Ti2Pt3 (Immm)

This crystal was modelled from Nb2Pt3 (Immm) by replacing Nb by Ti.

Method
We optimised the atoms and lattice with plane-wave r2SCAN in VASP, keeping the symmetry. For comparison we relaxed it with PBEsol (VASP) and the machine-learned potential PET-MAD-S 1.6.

Computing times, on virtual CPUs of a shared Intel Xeon server
Method | k-points | One run
r2SCAN (VASP) | 14×14×14 | not given
PBEsol (VASP) | 14×14×14 | not given
SCAN+rVV10 (VASP) | 14×14×14 | not given
PET-MAD-S 1.6 | n/a | under 1 s on 1 CPU
PBEsol+DMFT (w2dynamics) | 12×12×12 | 10 min on 8 CPUs
One run is the wall time to compute the 5-atom cell from scratch, at fixed geometry with those k-points, plus any analysis of its bands, orbitals and charges, which differs between methods. DMFT's k-points and times are for primitive cells, which can have fewer atoms, and one run covers its bands and all the iterations of its loop.

The density of states is a broadened average over interpolated bands, and can be 20% or more from the value at the Fermi level itself.

Properties
Formation energy (eV/atom): r2SCAN gives −0.989, PBEsol gives −0.934, PET-MAD-S 1.6 gives −0.990
Volume per atom (Å³): r2SCAN gives 15.39, PBEsol gives 15.02, PET-MAD-S 1.6 gives 15.43
Bulk modulus (GPa): PET-MAD-S 1.6 gives 184
Density of states at E_F (states/eV per atom): r2SCAN gives 0.80, PBEsol gives 0.82

It has no band gap in r2SCAN, and the states at the Fermi level are mainly Ti d and Pt d. Dynamical mean-field theory (PBEsol+DMFT in w2dynamics; U = 3.7 eV and J = 0.57 eV on Ti d) describes the paramagnet at 600 K. Such results depend on U and J. The paramagnet is a Fermi liquid. It has a mass enhancement of 1.2 and no large unscreened d moment.

Stability
At 0 K, PET-MAD-S 1.6 finds no imaginary vibration in a supercell of 40 atoms.

Structure
data_Ti2Pt3
_symmetry_space_group_name_H-M 'Immm'
_symmetry_Int_Tables_number 71
_cell_length_a 2.849
_cell_length_b 3.745
_cell_length_c 14.419
_cell_angle_alpha 90
_cell_angle_beta 90
_cell_angle_gamma 90
loop_
_atom_site_label
_atom_site_fract_x
_atom_site_fract_y
_atom_site_fract_z
Ti1 0 0 0.3926
Pt1 0 0 0
Pt2 0 0 0.1947